Relaxed structures: TiPtSe2Te2

In a sheet of TiPtSe2Te2, one Te atom in 8 (next to 3 Ti) was replaced by Cl, Sb or Bi. All runs used one cell of 24 atoms, in which the atoms and the in-plane lattice relaxed.

A sheet of TiPtSe2Te2, relaxed in PBEsol:
24
Lattice="7.5573 0 0 -3.7787 6.5448 0 0 0 21.5904" pbc="T T F"
Se 0 2.182 6.498
Se 3.779 2.182 6.498
Se -1.889 5.454 6.498
Se 1.889 5.454 6.498
Pt 0 0 7.817
Pt 3.779 0 7.817
Pt -1.889 3.272 7.817
Pt 1.889 3.272 7.817
Te 1.889 1.091 9.236
Te 5.668 1.091 9.236
Te 0 4.363 9.236
Te 3.779 4.363 9.236
Te 0 2.182 12.009
Te 3.779 2.182 12.009
Te -1.889 5.454 12.009
Te 1.889 5.454 12.009
Ti 0 0 13.764
Ti 3.779 0 13.764
Ti -1.889 3.272 13.764
Ti 1.889 3.272 13.764
Se 1.889 1.091 15.083
Se 5.668 1.091 15.083
Se 0 4.363 15.083
Se 3.779 4.363 15.083

Cl substituting for Te (next to 3 Ti) in a sheet of TiPtSe2Te2, 1 in 8, relaxed in PBEsol:
24
Lattice="7.4574 0 0 -3.7287 6.4583 0 0 0 21.5904" pbc="T T F"
Se 3.729 2.131 6.236
Se 0 2.153 6.215
Se -1.845 5.393 6.236
Se 1.845 5.393 6.236
Pt 0 0.001 7.553
Pt 3.729 0 7.605
Pt -1.863 3.229 7.553
Pt 1.863 3.229 7.553
Te 1.842 1.09 9.042
Te 5.616 1.09 9.042
Te 0 4.279 9.042
Te 3.729 4.306 9.02
Te 3.729 2.168 12.182
Te -1.877 5.375 12.182
Te 1.877 5.375 12.182
Cl 0 2.153 12.578
Ti 3.729 0 13.954
Ti 1.871 3.233 13.964
Ti 5.586 3.233 13.964
Ti 3.729 6.45 13.964
Se 1.865 1.076 15.334
Se 5.592 1.076 15.334
Se 0 4.307 15.334
Se 3.729 4.306 15.324

Sb substituting for Te (next to 3 Ti) in a sheet of TiPtSe2Te2, 1 in 8, relaxed in PBEsol:
24
Lattice="7.5664 0 0 -3.7832 6.5527 0 0 0 21.5904" pbc="T T F"
Se 0 2.184 6.549
Se 3.783 2.181 6.559
Se -1.888 5.462 6.559
Se 1.888 5.462 6.559
Pt 0 0.001 7.869
Pt 3.783 0 7.882
Pt -1.891 3.276 7.869
Pt 1.891 3.276 7.869
Te 1.876 1.101 9.295
Te 5.69 1.101 9.295
Te 0 4.351 9.295
Te 3.783 4.368 9.276
Sb 0 2.184 11.906
Te 3.783 2.176 11.972
Te -1.885 5.465 11.972
Te 1.885 5.465 11.972
Ti 3.783 0 13.733
Ti 1.894 3.278 13.718
Ti 5.672 3.278 13.718
Ti 3.783 6.55 13.718
Se 1.888 1.094 15.011
Se 5.679 1.094 15.011
Se 0 4.364 15.011
Se 3.783 4.368 15.013

Bi substituting for Te (next to 3 Ti) in a sheet of TiPtSe2Te2, 1 in 8, relaxed in PBEsol:
24
Lattice="7.577 0 0 -3.7885 6.5618 0 0 0 21.5904" pbc="T T F"
Se 0 2.187 6.523
Se 3.788 2.191 6.527
Se -1.898 5.466 6.527
Se 1.898 5.466 6.527
Pt 3.788 0 7.836
Pt -1.895 3.281 7.839
Pt 1.895 3.281 7.839
Pt -3.788 6.561 7.839
Te 1.885 1.099 9.255
Te 5.692 1.099 9.255
Te 0 4.364 9.255
Te 3.788 4.375 9.254
Bi 0 2.187 11.867
Te 3.788 2.177 12.005
Te -1.886 5.473 12.005
Te 1.886 5.473 12.005
Ti 3.788 0 13.773
Ti 1.939 3.307 13.769
Ti 5.638 3.307 13.769
Ti 3.788 6.51 13.769
Se 1.882 1.101 15.028
Se 5.695 1.101 15.028
Se 0 4.36 15.028
Se 3.788 4.375 15.103
